Relaxed structures: Sr4PBiO

In Sr4PBiO, every P atom was replaced by As or Sb. Each began in the structure of Sr4PBiO, and the atoms and the lattice relaxed within its symmetry.

Sr4PBiO (I4mm), relaxed in r2SCAN (our DFT code):
{"group": "I4mm", "cell": {"a": 4.885, "c": 17.26}, "sites": [["Bi", "2a", 0, 0, 0.1954], ["O", "2a", 0, 0, 0.8586], ["P", "2a", 0, 0, 0.466], ["Sr", "2a", 0, 0, 0.6436], ["Sr", "2a", 0, 0, 0.9997], ["Sr", "4b", 0, 0.5, 0.3423]]}

Sr4PBiO (I4mm), relaxed in PBEsol (our DFT code):
{"group": "I4mm", "cell": {"a": 4.834, "c": 17.097}, "sites": [["Bi", "2a", 0, 0, 0.1954], ["O", "2a", 0, 0, 0.8593], ["P", "2a", 0, 0, 0.4656], ["Sr", "2a", 0, 0, 0.6431], ["Sr", "2a", 0, 0, 0.9999], ["Sr", "4b", 0, 0.5, 0.3423]]}

Sr4PBiO (I4mm), relaxed in optPBE-vdW (VASP):
{"group": "I4mm", "cell": {"a": 4.916, "c": 17.288}, "sites": [["Bi", "2a", 0, 0, 0.1954], ["O", "2a", 0, 0, 0.8579], ["P", "2a", 0, 0, 0.4663], ["Sr", "2a", 0, 0, 0.0003], ["Sr", "2a", 0, 0, 0.6438], ["Sr", "4b", 0, 0.5, 0.3421]]}

Sr4AsBiO (I4mm), relaxed in PBEsol (our DFT code):
{"group": "I4mm", "cell": {"a": 4.859, "c": 17.222}, "sites": [["As", "2a", 0, 0, 0.4672], ["Bi", "2a", 0, 0, 0.1955], ["O", "2a", 0, 0, 0.8577], ["Sr", "2a", 0, 0, 0.6467], ["Sr", "2a", 0, 0, 0.9991], ["Sr", "4b", 0, 0.5, 0.3408]]}

Sr4AsBiO (I4mm), relaxed in optPBE-vdW (VASP):
{"group": "I4mm", "cell": {"a": 4.943, "c": 17.417}, "sites": [["As", "2a", 0, 0, 0.468], ["Bi", "2a", 0, 0, 0.1955], ["O", "2a", 0, 0, 0.8561], ["Sr", "2a", 0, 0, 0.6478], ["Sr", "2a", 0, 0, 0.9995], ["Sr", "4b", 0, 0.5, 0.3405]]}

Sr4SbBiO (I4mm), relaxed in r2SCAN (our DFT code):
{"group": "I4mm", "cell": {"a": 4.987, "c": 17.66}, "sites": [["Bi", "2a", 0, 0, 0.1962], ["O", "2a", 0, 0, 0.8508], ["Sb", "2a", 0, 0, 0.4714], ["Sr", "2a", 0, 0, 0.6574], ["Sr", "2a", 0, 0, 0.9975], ["Sr", "4b", 0, 0.5, 0.3373]]}

Sr4SbBiO (I4mm), relaxed in optPBE-vdW (VASP):
{"group": "I4mm", "cell": {"a": 5.019, "c": 17.666}, "sites": [["Bi", "2a", 0, 0, 0.1958], ["O", "2a", 0, 0, 0.8493], ["Sb", "2a", 0, 0, 0.472], ["Sr", "2a", 0, 0, 0.6587], ["Sr", "2a", 0, 0, 0.9982], ["Sr", "4b", 0, 0.5, 0.337]]}

Sr4AsBiO (I4mm), held on the lattice of Sr4PBiO, relaxed in r2SCAN (our DFT code):
{"group": "I4mm", "cell": {"a": 4.885, "c": 17.261}, "sites": [["As", "2a", 0, 0, 0.4678], ["Bi", "2a", 0, 0, 0.1955], ["O", "2a", 0, 0, 0.8564], ["Sr", "2a", 0, 0, 0.6476], ["Sr", "2a", 0, 0, 0.9993], ["Sr", "4b", 0, 0.5, 0.3407]]}

Sr4AsBiO (I4mm), held on the lattice of Sr4PBiO, relaxed in PBEsol (our DFT code):
{"group": "I4mm", "cell": {"a": 4.834, "c": 17.097}, "sites": [["As", "2a", 0, 0, 0.4676], ["Bi", "2a", 0, 0, 0.1954], ["O", "2a", 0, 0, 0.8569], ["Sr", "2a", 0, 0, 0.6474], ["Sr", "2a", 0, 0, 0.9995], ["Sr", "4b", 0, 0.5, 0.3406]]}

Sr4AsBiO (I4mm), held on the lattice of Sr4PBiO, relaxed in optPBE-vdW (VASP):
{"group": "I4mm", "cell": {"a": 4.916, "c": 17.288}, "sites": [["As", "2a", 0, 0, 0.4684], ["Bi", "2a", 0, 0, 0.1954], ["O", "2a", 0, 0, 0.8552], ["Sr", "2a", 0, 0, 0.6486], ["Sr", "2a", 0, 0, 0.9999], ["Sr", "4b", 0, 0.5, 0.3403]]}
